Crystal record: Pd2AuNiGe2 (P-6m2)

Pd2AuNiGe2 was modelled from Pd2PtNiGe2 (P-6m2; itself made from Ni2Ge by substitution) by replacing Pt by Co, then replacing Co by Au.

PBEsol: plane-wave DFT (GPAW), gave the structure
MACE-MPA-0: machine-learned potential, relaxed for itself
r2SCAN: meta-GGA DFT (GPAW), at the PBEsol geometry

Computing times, on virtual CPUs of a shared server
Method | k-points | One run
PBEsol (GPAW) | 11×11×7 | 3.3 min on 2 CPUs
r2SCAN (GPAW) | 11×11×7 | 5.8 min on 4 CPUs
MACE-MPA-0 | n/a | under 1 s on 1 CPU
One run is the wall time to compute the 6-atom cell from scratch, at fixed geometry with those k-points, plus any analysis of its bands, orbitals and charges, which differs between methods.

A machine-learned potential finds that this structure, once disturbed, distorts and gains at least 85 meV per atom. The density of states is a broadened average over interpolated bands, and can be 20% or more from the value at the Fermi level itself. The properties listed below are for a state with no moment on Ni.

Formation energy (eV/atom): PBEsol gives −0.185, MACE-MPA-0 gives −0.181
Volume per atom (Å³): PBEsol gives 14.70, MACE-MPA-0 gives 15.32
Density of states at E_F (states/eV per atom): PBEsol gives 0.53, r2SCAN gives 0.46

It has no band gap in PBEsol, and the states at the Fermi level are mainly Pd d and Ni d.

At 0 K, MACE-MPA-0 finds it unstable, with imaginary vibration at the zone centre (down to 75i cm⁻¹).

Hexagonal, P-6m2 (No. 187), with a = 4.242 Å, c = 5.658 Å
Ni 1e (2/3, 1/3, 0)
Ge 1f (2/3, 1/3, 1/2), 1c (1/3, 2/3, 0)
Pd 2g (0, 0, 0.240)
Au 1d (1/3, 2/3, 1/2)